Relaxed structures: MgTiO3

In MgTiO3, one Ti atom in 8 was replaced by Mo, Ag or Pb. All runs used one cell of 40 atoms, in which the atoms and the lattice relaxed.

Mo substituting for Ti in MgTiO3 (R-3), 1 in 8, spin-polarized, relaxed in r2SCAN:
{"group": "R3", "cell": {"a": 10.139, "c": 13.906}, "sites": [["Mg", "3a", 0, 0, 0.1427], ["Mg", "3a", 0, 0, 0.8549], ["Mg", "9b", 0.1669, 0.3355, 0.1877], ["Mg", "9b", 0.1676, 0.8322, 0.4794], ["Mo", "3a", 0, 0, 0.3507], ["O", "9b", 0.0077, 0.1843, 0.0797], ["O", "9b", 0.0088, 0.6853, 0.0802], ["O", "9b", 0.0112, 0.1578, 0.7468], ["O", "9b", 0.0197, 0.3443, 0.5867], ["O", "9b", 0.0199, 0.8443, 0.5867], ["O", "9b", 0.1573, 0.6757, 0.5874], ["O", "9b", 0.1605, 0.1518, 0.2524], ["O", "9b", 0.1706, 0.4848, 0.0811], ["Ti", "3a", 0, 0, 0.6439], ["Ti", "9b", 0.0006, 0.5012, 0.3563], ["Ti", "9b", 0.002, 0.4997, 0.6449]]}

Mo substituting for Ti in MgTiO3 (R-3), 1 in 8, spin-polarized, relaxed in PBEsol:
{"group": "R3", "cell": {"a": 10.121, "c": 13.9}, "sites": [["Mg", "3a", 0, 0, 0.1417], ["Mg", "3a", 0, 0, 0.8555], ["Mg", "9b", 0.1668, 0.3359, 0.188], ["Mg", "9b", 0.1674, 0.8315, 0.4793], ["Mo", "3a", 0, 0, 0.3498], ["O", "9b", 0.0081, 0.1855, 0.0797], ["O", "9b", 0.0093, 0.6861, 0.08], ["O", "9b", 0.0118, 0.1578, 0.7468], ["O", "9b", 0.0202, 0.3447, 0.5869], ["O", "9b", 0.0204, 0.8447, 0.5869], ["O", "9b", 0.1566, 0.6754, 0.5876], ["O", "9b", 0.159, 0.1511, 0.2522], ["O", "9b", 0.1719, 0.4869, 0.081], ["Ti", "3a", 0, 0, 0.6445], ["Ti", "9b", 0.0004, 0.501, 0.3558], ["Ti", "9b", 0.0009, 0.4994, 0.6453]]}

Ag substituting for Ti in MgTiO3 (R-3), 1 in 8, spin-polarized, relaxed in r2SCAN:
{"group": "R3", "cell": {"a": 10.156, "c": 13.912}, "sites": [["Ag", "3a", 0, 0, 0.3483], ["Mg", "3a", 0, 0, 0.1439], ["Mg", "3a", 0, 0, 0.8556], ["Mg", "9b", 0.167, 0.8313, 0.4791], ["Mg", "9b", 0.1673, 0.337, 0.1887], ["O", "9b", 0.0075, 0.1843, 0.0792], ["O", "9b", 0.0083, 0.6855, 0.0809], ["O", "9b", 0.0118, 0.1575, 0.7469], ["O", "9b", 0.0202, 0.8446, 0.5873], ["O", "9b", 0.0211, 0.3449, 0.5862], ["O", "9b", 0.1567, 0.6751, 0.5881], ["O", "9b", 0.1626, 0.4764, 0.0812], ["O", "9b", 0.1638, 0.1532, 0.2497], ["Ti", "3a", 0, 0, 0.6447], ["Ti", "9b", 0.0012, 0.5028, 0.3563], ["Ti", "9b", 0.0027, 0.4977, 0.6457]]}

Ag substituting for Ti in MgTiO3 (R-3), 1 in 8, spin-polarized, relaxed in PBEsol:
{"group": "R3", "cell": {"a": 10.15, "c": 13.891}, "sites": [["Ag", "3a", 0, 0, 0.348], ["Mg", "3a", 0, 0, 0.1435], ["Mg", "3a", 0, 0, 0.8561], ["Mg", "9b", 0.1669, 0.8312, 0.4785], ["Mg", "9b", 0.1673, 0.3373, 0.1892], ["O", "9b", 0.0077, 0.1851, 0.0791], ["O", "9b", 0.0082, 0.6863, 0.081], ["O", "9b", 0.0123, 0.1574, 0.7468], ["O", "9b", 0.0209, 0.8451, 0.5875], ["O", "9b", 0.022, 0.3455, 0.5861], ["O", "9b", 0.1563, 0.6751, 0.5883], ["O", "9b", 0.163, 0.4764, 0.0809], ["O", "9b", 0.1639, 0.1528, 0.2498], ["Ti", "3a", 0, 0, 0.6451], ["Ti", "9b", 0.0014, 0.5029, 0.3559], ["Ti", "9b", 0.003, 0.4976, 0.6459]]}

Pb substituting for Ti in MgTiO3 (R-3), 1 in 8, relaxed in r2SCAN:
{"group": "R3", "cell": {"a": 10.21, "c": 13.933}, "sites": [["Mg", "3a", 0, 0, 0.1453], ["Mg", "3a", 0, 0, 0.8537], ["Mg", "9b", 0.0007, 0.4993, 0.8558], ["Mg", "9b", 0.1694, 0.8301, 0.4795], ["O", "9b", 0.0057, 0.1803, 0.0782], ["O", "9b", 0.0085, 0.6852, 0.0785], ["O", "9b", 0.0133, 0.1577, 0.7464], ["O", "9b", 0.0196, 0.8451, 0.5858], ["O", "9b", 0.0223, 0.3457, 0.5871], ["O", "9b", 0.1547, 0.4684, 0.0839], ["O", "9b", 0.1589, 0.6767, 0.5859], ["O", "9b", 0.1665, 0.1512, 0.2507], ["Pb", "3a", 0, 0, 0.3628], ["Ti", "3a", 0, 0, 0.6435], ["Ti", "9b", 0.001, 0.5012, 0.3562], ["Ti", "9b", 0.0085, 0.5026, 0.6438]]}

Pb substituting for Ti in MgTiO3 (R-3), 1 in 8, relaxed in PBEsol:
{"group": "R3", "cell": {"a": 10.206, "c": 13.915}, "sites": [["Mg", "3a", 0, 0, 0.1452], ["Mg", "3a", 0, 0, 0.8541], ["Mg", "9b", 0.0007, 0.4992, 0.8565], ["Mg", "9b", 0.1691, 0.8296, 0.479], ["O", "9b", 0.0058, 0.1809, 0.078], ["O", "9b", 0.0085, 0.6859, 0.0782], ["O", "9b", 0.0139, 0.1576, 0.7463], ["O", "9b", 0.0202, 0.8456, 0.5859], ["O", "9b", 0.0231, 0.3462, 0.5872], ["O", "9b", 0.1541, 0.4674, 0.0838], ["O", "9b", 0.1587, 0.6769, 0.5859], ["O", "9b", 0.1671, 0.1509, 0.2506], ["Pb", "3a", 0, 0, 0.3631], ["Ti", "3a", 0, 0, 0.6437], ["Ti", "9b", 0.0012, 0.5012, 0.3558], ["Ti", "9b", 0.0091, 0.5028, 0.644]]}

Pb substituting for Ti in MgTiO3 (R-3), 1 in 8, relaxed in HSE06:
{"group": "R3", "cell": {"a": 10.184, "c": 13.927}, "sites": [["Mg", "3a", 0, 0, 0.1445], ["Mg", "3a", 0, 0, 0.8542], ["Mg", "9b", 0.0005, 0.4992, 0.8563], ["Mg", "9b", 0.1695, 0.8304, 0.4789], ["O", "9b", 0.0056, 0.1808, 0.0775], ["O", "9b", 0.0082, 0.6856, 0.0779], ["O", "9b", 0.0138, 0.1579, 0.746], ["O", "9b", 0.0201, 0.8458, 0.5865], ["O", "9b", 0.0225, 0.3463, 0.5876], ["O", "9b", 0.1566, 0.4696, 0.0837], ["O", "9b", 0.1581, 0.6765, 0.5863], ["O", "9b", 0.1667, 0.1509, 0.2512], ["Pb", "3a", 0, 0, 0.3615], ["Ti", "3a", 0, 0, 0.6442], ["Ti", "9b", 0.0011, 0.5012, 0.3555], ["Ti", "9b", 0.0086, 0.5027, 0.6445]]}
